Nb2W4C3N3 (P3m1)

The starting structure is that of WN (P-6m2), with 1/3 of the W replaced by Nb and 1/2 of the N replaced by C in one ordered arrangement.

r2SCAN: meta-GGA DFT (VASP), gave the structure
SevenNet-l3i5: machine-learned potential, relaxed for itself

Computing times, on virtual CPUs of a shared Intel Xeon server
Method | k-points | One run
r2SCAN (VASP) | 12×12×2 | not given
r2SCAN (GPAW) | 12×12×2 | 3.9 min on 8 CPUs
MS1 (VASP) | 12×12×2 | not given
TPSS (VASP) | 12×12×2 | not given
SevenNet-l3i5 | n/a | 1 s on 1 CPU
PBEsol+DMFT (w2dynamics) | 14×14×2 | not given
One run is the wall time to compute the 12-atom cell from scratch, at fixed geometry with those k-points, plus any analysis of its bands, orbitals and charges, which differs between methods. DMFT's k-points and times are for primitive cells, which can have fewer atoms, and one run covers its bands and all the iterations of its loop.

The formation energy's elemental references include diamond-cubic C. The density of states is a broadened average over interpolated bands, and can be 20% or more from the value at the Fermi level itself. The k-mesh alone can make changes of about 3% in the density of states, so its trend here is hardly resolved.

The crystal is trigonal (P3m1). Its primitive cell in extended XYZ format, in Å:
12
Lattice="2.9299 0 0 -1.4649 2.5373 0 0 0 17.183" pbc="T T T"
C 1.465 0.846 5.615
C 1.465 0.846 11.365
C 1.465 0.846 14.461
N 1.465 0.846 0.067
N 1.465 0.846 2.816
N 1.465 0.846 8.624
Nb 0 0 7.135
Nb 0 0 12.897
W 0 0 1.44
W 0 0 4.279
W 0 0 10.025
W 0 0 15.781

Property | r2SCAN | SevenNet-l3i5
Formation energy (eV/atom) | −0.467 | −0.161
Bulk modulus (GPa) | n/a | 333
Density of states within 0.4 eV of E_F (states/eV per atom) | 0.25 | n/a

At 0 K, SevenNet-l3i5 finds it unstable, with imaginary vibration in a supercell of 48 atoms (down to 70i cm⁻¹).